Crystal record: BiSb3STeSe4 (Cm)

BiSb3STeSe4 was derived from BiSb3STe5 (Cm; itself made from Sb2Te3 by substitution) by replacing 80% of the Te by Se in an ordered pattern.

How was it computed?
Structure relaxed by PBE+D3(BJ) in a DFT program. Also run on that structure: r2SCAN+D3(BJ).

Computing times, on virtual CPUs of a shared Intel Xeon (Granite Rapids) server
Method | k-points | One run
PBE+D3(BJ) | 7×7×3 | 3.2 min on 2 CPUs
r2SCAN+D3(BJ) | 7×7×3 | 5.8 min on 1 CPU
One run is the wall time to compute the 10-atom cell from scratch, at fixed geometry with those k-points, plus any analysis of its bands, orbitals and charges, which differs between methods.

A machine-learned potential finds that this structure, once disturbed, distorts and gains at least 45 meV per atom. Spin-orbit coupling is left out of the properties listed below, though the crystal holds Bi and Te. The formation energy's elemental references include the S8 molecule.

Where are the atoms?
The crystal is monoclinic (Cm). Its primitive cell in POSCAR format:
BiSb3STeSe4
1.0
7.2278 -2.0039 0.0309
7.2278 2.0039 0.0309
-0.8738 0 9.4739
S Sb Se Te Bi
1 3 4 1 1
Direct
0.1676 0.1676 0.6677
0.9796 0.9796 0.2032
0.0225 0.0225 0.7974
0.7646 0.7646 0.8088
0.8361 0.8361 0.3591
0.571 0.571 0.3519
0.6379 0.6379 0.9947
0.3627 0.3627 0.0002
0.4275 0.4275 0.6231
0.2305 0.2305 0.1939

Bi has 5 Se at 2.77 to 2.99 Å.

What does the calculation predict?
Property | Method and value
Band gap (eV) | PBE+D3(BJ) gives 0.29, r2SCAN+D3(BJ) gives 0.50
Formation energy (eV/atom) | PBE+D3(BJ) gives −0.248
Volume per atom (Å³) | PBE+D3(BJ) gives 27.45